Crystal record: MgLa2O4 (Imma)

This crystal was modelled from MgY2O4 (Imma; itself made from MgIn2O4 by substitution) by replacing Y by La.

How was it computed?
The geometry is from r2SCAN (our DFT code, 500 eV cutoff) under symmetry constraints. Values from the hybrid HSE06 (our DFT code) and PBEsol (our DFT code) follow a separate relaxation.

Computing times, on virtual CPUs of a shared AMD EPYC server
Method | k-points | One run
r2SCAN (our DFT code) | 6×6×6 | 87 s on 1 CPU
PBEsol (our DFT code) | 6×6×6 | 48 s on 1 CPU
r2SCAN+D3(BJ)-ATM (our DFT code) | 6×6×6 | 60 s on 1 CPU
DD-RSH-CAM (VASP) | 3×3×3 | not given
HSE06 (our DFT code) | 3×3×3 | 76 s on 1 CPU
One run is the wall time to compute the 14-atom cell from scratch, at fixed geometry with those k-points, plus any analysis of its bands, orbitals and charges, which differs between methods. One run of DD-RSH-CAM (VASP) leaves out the run for its permittivity. Semilocal runs correct the energies, forces and stresses of HSE06 (our DFT code) for a coarse k-mesh, and a single run's time leaves them out.

The cell's proportions changed by 28% as it relaxed. A machine-learned potential finds that this structure, once disturbed, distorts and gains at least 24 meV per atom. The HSE06 k-mesh is coarse, which can put its gap about 0.05 eV off.

Where are the atoms?
The crystal is orthorhombic (Imma). Its primitive cell in fractional coordinates:
a, b, c = 6.613, 6.613, 6.613 Å; α, β, γ = 111.57°, 111.27°, 105.63°
O 0.3566 0.7998 0.5568
O 0.7431 0.7998 0.9432
O 0.2533 0.3027 0.5494
O 0.7467 0.2961 0.0494
O 0.2533 0.7039 0.9506
O 0.7467 0.6973 0.4506
O 0.2569 0.2002 0.0568
O 0.6434 0.2002 0.4432
Mg 0.5 0.5 0.5
Mg 0.5 0 0
La 0.8258 0.0758 0.75
La 0.1742 0.9242 0.25
La 0 0.5 0.5
La 0.5 0.5 0

What does the calculation predict?
Band gap (eV): r2SCAN gives 3.62, HSE06 gives 4.50, PBEsol gives 3.12
Formation energy (eV/atom): r2SCAN gives −3.294, HSE06 gives −3.138, PBEsol gives −3.092
Volume per atom (Å³): r2SCAN gives 15.85, HSE06 gives 15.85, PBEsol gives 15.52
Bulk modulus (GPa): HSE06 gives 97, PBEsol gives 94

In r2SCAN the gap is nearly direct; the valence edge is mainly O p; the conduction edge is mainly La d and La s. The hybrid DD-RSH-CAM in the program VASP disagrees on the band gap, giving 5.69 eV.

What is known of its stability?
At 0 K, PBEsol finds it unstable, with imaginary vibration at the zone centre (down to 118i cm⁻¹).